Relaxed structures: KInO2

Films of KInO2 with (11-20) faces were cut to different thicknesses. Each has the bulk's composition, and bare surfaces. Indices refer to the conventional cell of the ordered crystal (P63/mmc). The in-plane lattice was held at the bulk's, and all atoms relaxed.

KInO2 (P63/mmc), relaxed in r2SCAN+D4:
{"group": "P6_3/mmc", "cell": {"a": 3.298, "c": 12.188}, "sites": [["In", "2a", 0, 0, 0], ["K", "2c", "1/3", "2/3", 0.25], ["O", "4f", "1/3", "2/3", 0.5933]]}

The (11-20) surface of KInO2 (P63/mmc), 5.0 Å film, relaxed in HSE06:
24
Lattice="12.244 0 0 0 5.7232 0 0 0 16.3064" pbc="T T F"
K 9.183 0.391 6.08
K 3.061 5.332 6.08
O 1.066 1.191 6.517
O 5.056 1.191 6.517
O 7.188 4.532 6.517
O 11.178 4.532 6.517
In 0 2.862 6.687
In 6.122 2.862 6.687
In 0 0 8.153
In 6.122 0 8.153
O 7.357 1.754 8.153
O 11.009 1.754 8.153
K 3.061 2.13 8.153
K 9.183 3.593 8.153
O 1.235 3.969 8.153
O 4.887 3.969 8.153
In 0 2.862 9.619
In 6.122 2.862 9.619
O 1.066 1.191 9.789
O 5.056 1.191 9.789
O 7.188 4.532 9.789
O 11.178 4.532 9.789
K 9.183 0.391 10.226
K 3.061 5.332 10.226

The (11-20) surface of KInO2 (P63/mmc), 5.0 Å film, relaxed in PBEsol:
24
Lattice="12.1416 0 0 0 5.7267 0 0 0 16.3064" pbc="T T F"
K 9.106 0.422 6.126
K 3.035 5.305 6.126
O 1.069 1.184 6.517
O 5.002 1.184 6.517
O 7.14 4.542 6.517
O 11.072 4.542 6.517
In 0 2.863 6.69
In 6.071 2.863 6.69
In 0 0 8.153
In 6.071 0 8.153
O 7.333 1.75 8.153
O 10.879 1.75 8.153
K 3.035 2.116 8.153
K 9.106 3.611 8.153
O 1.262 3.977 8.153
O 4.808 3.977 8.153
In 0 2.863 9.617
In 6.071 2.863 9.617
O 1.069 1.184 9.789
O 5.002 1.184 9.789
O 7.14 4.542 9.789
O 11.072 4.542 9.789
K 9.106 0.422 10.181
K 3.035 5.305 10.181

The (11-20) surface of KInO2 (P63/mmc), 5.0 Å film, relaxed in r2SCAN:
24
Lattice="12.2275 0 0 0 5.7253 0 0 0 16.3064" pbc="T T F"
K 9.171 0.447 6.133
K 3.057 5.278 6.133
O 1.071 1.184 6.523
O 5.043 1.184 6.523
O 7.184 4.542 6.523
O 11.157 4.542 6.523
In 0 2.863 6.683
In 6.114 2.863 6.683
In 0 0 8.153
In 6.114 0 8.153
O 7.368 1.755 8.153
O 10.974 1.755 8.153
K 3.057 2.102 8.153
K 9.171 3.623 8.153
O 1.254 3.97 8.153
O 4.86 3.97 8.153
In 0 2.863 9.623
In 6.114 2.863 9.623
O 1.071 1.184 9.783
O 5.043 1.184 9.783
O 7.184 4.542 9.783
O 11.157 4.542 9.783
K 9.171 0.447 10.173
K 3.057 5.278 10.173

The (11-20) surface of KInO2 (P63/mmc), 5.0 Å film, relaxed in r2SCAN+D4:
24
Lattice="12.188 0 0 0 5.7123 0 0 0 16.3064" pbc="T T F"
K 9.141 0.457 6.132
K 3.047 5.255 6.132
O 1.07 1.178 6.522
O 5.024 1.178 6.522
O 7.164 4.534 6.522
O 11.118 4.534 6.522
In 0 2.856 6.682
In 6.094 2.856 6.682
In 0 0 8.153
In 6.094 0 8.153
O 7.347 1.753 8.153
O 10.935 1.753 8.153
K 3.047 2.089 8.153
K 9.141 3.624 8.153
O 1.253 3.959 8.153
O 4.841 3.959 8.153
In 0 2.856 9.625
In 6.094 2.856 9.625
O 1.07 1.178 9.784
O 5.024 1.178 9.784
O 7.164 4.534 9.784
O 11.118 4.534 9.784
K 9.141 0.457 10.175
K 3.047 5.255 10.175

The (11-20) surface of KInO2 (P63/mmc), 6.6 Å film, relaxed in HSE06:
32
Lattice="12.244 0 0 0 5.7232 0 0 0 17.9596" pbc="T T F"
K 9.183 0.302 5.857
K 3.061 5.421 5.857
O 1.076 1.194 6.456
O 5.046 1.194 6.456
O 7.198 4.529 6.456
O 11.168 4.529 6.456
In 0 2.862 6.82
In 6.122 2.862 6.82
In 0 0 7.954
In 6.122 0 7.954
K 3.061 2.106 8.131
K 9.183 3.617 8.131
O 7.295 1.766 8.202
O 11.071 1.766 8.202
O 1.173 3.957 8.202
O 4.949 3.957 8.202
K 9.183 0.755 9.829
O 1.173 1.096 9.758
O 4.949 1.096 9.758
O 7.295 4.628 9.758
O 11.071 4.628 9.758
K 3.061 4.968 9.829
In 0 2.862 10.005
In 6.122 2.862 10.005
In 0 0 11.14
In 6.122 0 11.14
O 7.198 1.667 11.504
O 11.168 1.667 11.504
O 1.076 4.056 11.504
O 5.046 4.056 11.504
K 3.061 2.559 12.102
K 9.183 3.164 12.102

The (11-20) surface of KInO2 (P63/mmc), 6.6 Å film, relaxed in PBEsol:
32
Lattice="12.1416 0 0 0 5.7267 0 0 0 17.9596" pbc="T T F"
K 9.106 0.357 5.938
K 3.035 5.37 5.938
O 1.083 1.187 6.46
O 4.987 1.187 6.46
O 7.154 4.54 6.46
O 11.058 4.54 6.46
In 0 2.863 6.812
In 6.071 2.863 6.812
In 0 0 7.968
In 6.071 0 7.968
K 3.035 2.099 8.124
K 9.106 3.628 8.124
O 7.262 1.77 8.202
O 10.95 1.77 8.202
O 1.191 3.957 8.202
O 4.879 3.957 8.202
K 9.106 0.765 9.835
O 1.191 1.093 9.757
O 4.879 1.093 9.757
O 7.262 4.633 9.757
O 10.95 4.633 9.757
K 3.035 4.962 9.835
In 0 2.863 9.992
In 6.071 2.863 9.992
In 0 0 11.148
In 6.071 0 11.148
O 7.154 1.676 11.5
O 11.058 1.676 11.5
O 1.083 4.05 11.5
O 4.987 4.05 11.5
K 3.035 2.507 12.022
K 9.106 3.22 12.022

The (11-20) surface of KInO2 (P63/mmc), 6.6 Å film, relaxed in r2SCAN:
32
Lattice="12.2275 0 0 0 5.7253 0 0 0 17.9596" pbc="T T F"
K 9.171 0.395 5.964
K 3.057 5.33 5.964
O 1.085 1.185 6.469
O 5.028 1.185 6.469
O 7.199 4.54 6.469
O 11.142 4.54 6.469
In 0 2.863 6.8
In 6.114 2.863 6.8
In 0 0 7.973
In 6.114 0 7.973
K 3.057 2.087 8.125
K 9.171 3.638 8.125
O 7.299 1.775 8.199
O 11.042 1.775 8.199
O 1.185 3.95 8.199
O 4.929 3.95 8.199
K 9.171 0.776 9.834
O 1.185 1.088 9.76
O 4.929 1.088 9.76
O 7.299 4.638 9.76
O 11.042 4.638 9.76
K 3.057 4.95 9.834
In 0 2.863 9.986
In 6.114 2.863 9.986
In 0 0 11.16
In 6.114 0 11.16
O 7.199 1.678 11.49
O 11.142 1.678 11.49
O 1.085 4.048 11.49
O 5.028 4.048 11.49
K 3.057 2.468 11.996
K 9.171 3.258 11.996

The (11-20) surface of KInO2 (P63/mmc), 6.6 Å film, relaxed in r2SCAN+D4:
32
Lattice="12.188 0 0 0 5.7123 0 0 0 17.9596" pbc="T T F"
K 9.141 0.409 5.971
K 3.047 5.304 5.971
O 1.085 1.18 6.47
O 5.009 1.18 6.47
O 7.179 4.533 6.47
O 11.103 4.533 6.47
In 0 2.856 6.797
In 6.094 2.856 6.797
In 0 0 7.977
In 6.094 0 7.977
K 3.047 2.076 8.125
K 9.141 3.636 8.125
O 7.278 1.773 8.2
O 11.004 1.773 8.2
O 1.184 3.939 8.2
O 4.91 3.939 8.2
K 9.141 0.78 9.834
O 1.184 1.083 9.76
O 4.91 1.083 9.76
O 7.278 4.629 9.76
O 11.004 4.629 9.76
K 3.047 4.932 9.834
In 0 2.856 9.982
In 6.094 2.856 9.982
In 0 0 11.163
In 6.094 0 11.163
O 7.179 1.677 11.489
O 11.103 1.677 11.489
O 1.085 4.036 11.489
O 5.009 4.036 11.489
K 3.047 2.447 11.989
K 9.141 3.265 11.989

The (11-20) surface of KInO2 (P63/mmc), 8.3 Å film, relaxed in HSE06:
40
Lattice="12.244 0 0 0 5.7232 0 0 0 19.6128" pbc="T T F"
K 9.183 0.346 5.9
K 3.061 5.377 5.9
O 1.069 1.174 6.491
O 5.053 1.174 6.491
O 7.191 4.549 6.491
O 11.175 4.549 6.491
In 0 2.862 6.738
In 6.122 2.862 6.738
In 0 0 8.092
In 6.122 0 8.092
K 3.061 2.043 8.095
K 9.183 3.681 8.095
O 7.31 1.82 8.17
O 11.056 1.82 8.17
O 1.188 3.903 8.17
O 4.934 3.903 8.17
K 9.183 0.821 9.806
O 1.088 1.013 9.806
O 5.034 1.013 9.806
In 0 2.862 9.806
In 6.122 2.862 9.806
O 7.21 4.71 9.806
O 11.156 4.71 9.806
K 3.061 4.902 9.806
O 7.31 1.82 11.443
O 11.056 1.82 11.443
O 1.188 3.903 11.443
O 4.934 3.903 11.443
In 0 0 11.521
In 6.122 0 11.521
K 3.061 2.043 11.518
K 9.183 3.681 11.518
In 0 2.862 12.875
In 6.122 2.862 12.875
O 1.069 1.174 13.122
O 5.053 1.174 13.122
O 7.191 4.549 13.122
O 11.175 4.549 13.122
K 9.183 0.346 13.713
K 3.061 5.377 13.713

The (11-20) surface of KInO2 (P63/mmc), 8.3 Å film, relaxed in PBEsol:
40
Lattice="12.1416 0 0 0 5.7267 0 0 0 19.6128" pbc="T T F"
K 9.106 0.396 5.972
K 3.035 5.331 5.972
O 1.076 1.167 6.493
O 4.995 1.167 6.493
O 7.147 4.56 6.493
O 11.066 4.56 6.493
In 0 2.863 6.736
In 6.071 2.863 6.736
In 0 0 8.09
In 6.071 0 8.09
K 3.035 2.036 8.102
K 9.106 3.69 8.102
O 7.28 1.819 8.168
O 10.933 1.819 8.168
O 1.209 3.908 8.168
O 4.862 3.908 8.168
K 9.106 0.821 9.806
O 1.098 1.014 9.806
O 4.973 1.014 9.806
In 0 2.863 9.806
In 6.071 2.863 9.806
O 7.169 4.713 9.806
O 11.043 4.713 9.806
K 3.035 4.905 9.806
O 7.28 1.819 11.445
O 10.933 1.819 11.445
O 1.209 3.908 11.445
O 4.862 3.908 11.445
In 0 0 11.523
In 6.071 0 11.523
K 3.035 2.036 11.51
K 9.106 3.69 11.51
In 0 2.863 12.877
In 6.071 2.863 12.877
O 1.076 1.167 13.12
O 4.995 1.167 13.12
O 7.147 4.56 13.12
O 11.066 4.56 13.12
K 9.106 0.396 13.641
K 3.035 5.331 13.641

The (11-20) surface of KInO2 (P63/mmc), 8.3 Å film, relaxed in r2SCAN:
40
Lattice="12.2275 0 0 0 5.7253 0 0 0 19.6128" pbc="T T F"
K 9.171 0.43 5.995
K 3.057 5.296 5.995
O 1.078 1.167 6.502
O 5.035 1.167 6.502
O 7.192 4.559 6.502
O 11.149 4.559 6.502
In 0 2.863 6.728
In 6.114 2.863 6.728
In 0 0 8.092
In 6.114 0 8.092
K 3.057 2.026 8.108
K 9.171 3.699 8.108
O 7.316 1.822 8.167
O 11.025 1.822 8.167
O 1.203 3.903 8.167
O 4.911 3.903 8.167
K 9.171 0.828 9.806
O 1.094 1.011 9.806
O 5.02 1.011 9.806
In 0 2.863 9.806
In 6.114 2.863 9.806
O 7.207 4.714 9.806
O 11.134 4.714 9.806
K 3.057 4.898 9.806
O 7.316 1.822 11.446
O 11.025 1.822 11.446
O 1.203 3.903 11.446
O 4.911 3.903 11.446
In 0 0 11.521
In 6.114 0 11.521
K 3.057 2.026 11.505
K 9.171 3.699 11.505
In 0 2.863 12.885
In 6.114 2.863 12.885
O 1.078 1.167 13.111
O 5.035 1.167 13.111
O 7.192 4.559 13.111
O 11.149 4.559 13.111
K 9.171 0.43 13.617
K 3.057 5.296 13.617

The (11-20) surface of KInO2 (P63/mmc), 8.3 Å film, relaxed in r2SCAN+D4:
40
Lattice="12.188 0 0 0 5.7123 0 0 0 19.6128" pbc="T T F"
K 9.141 0.444 6.005
K 3.047 5.269 6.005
O 1.078 1.162 6.504
O 5.016 1.162 6.504
O 7.172 4.551 6.504
O 11.11 4.551 6.504
In 0 2.856 6.728
In 6.094 2.856 6.728
In 0 0 8.094
In 6.094 0 8.094
K 3.047 2.016 8.113
K 9.141 3.696 8.113
O 7.297 1.819 8.168
O 10.985 1.819 8.168
O 1.203 3.893 8.168
O 4.891 3.893 8.168
K 9.141 0.828 9.806
O 1.094 1.008 9.806
O 5 1.008 9.806
In 0 2.856 9.806
In 6.094 2.856 9.806
O 7.188 4.704 9.806
O 11.094 4.704 9.806
K 3.047 4.884 9.806
O 7.297 1.819 11.445
O 10.985 1.819 11.445
O 1.203 3.893 11.445
O 4.891 3.893 11.445
In 0 0 11.519
In 6.094 0 11.519
K 3.047 2.016 11.5
K 9.141 3.696 11.5
In 0 2.856 12.884
In 6.094 2.856 12.884
O 1.078 1.162 13.109
O 5.016 1.162 13.109
O 7.172 4.551 13.109
O 11.11 4.551 13.109
K 9.141 0.444 13.608
K 3.047 5.269 13.608
